Crystal record: Au6Ga (R-3)

The starting structure is a calculated one from the Alexandria database (agm005546978).

The geometry is from PBEsol (VASP, 450 eV cutoff) under symmetry constraints. Values from the machine-learned potential MACE-MPA-0 and r2SCAN (our DFT code) follow a separate relaxation.

Computing times, on virtual CPUs of a shared AMD EPYC server
Method | k-points | One run
PBEsol (VASP) | 13×13×13 | not given
r2SCAN (our DFT code) | 13×13×13 | 81 s on 2 CPUs
HSE06 (our DFT code) | 11×11×11 | 78 s on 16 CPUs
HSE03 (our DFT code) | 11×11×11 | 75 s on 16 CPUs
MACE-MPA-0 | n/a | under 1 s on 1 CPU
One run is the wall time to compute the 7-atom cell from scratch, at fixed geometry with those k-points, plus any analysis of its bands, orbitals and charges, which differs between methods.

A machine-learned potential finds that this structure, once disturbed, distorts and gains at least 13 meV per atom. The density of states is a broadened average over interpolated bands, and can be 20% or more from the value at the Fermi level itself.

The crystal is trigonal (R-3). Its primitive cell in POSCAR format:
Au6Ga
1.0
0 0 2.8793
5.965 3.4439 0.9598
-5.965 3.4439 0.9598
Ga Au
1 6
Direct
0 0 0
0.2258 0.2682 0.8486
0.7742 0.7318 0.1514
0.4941 0.5803 0.7318
0.5059 0.4197 0.2682
0.0744 0.1514 0.4197
0.9256 0.8486 0.5803

At 0 K, MACE-MPA-0 finds almost no stiffness against one strain.

Property | PBEsol | MACE-MPA-0 | r2SCAN
Formation energy (eV/atom) | −0.035 | −0.028 | −0.014
Volume per atom (Å³) | 16.90 | 17.99 | 17.43
Density of states at E_F (states/eV per atom) | 0.29 | n/a | 0.28

It has no band gap in PBEsol. It has none in HSE06 or HSE03 either.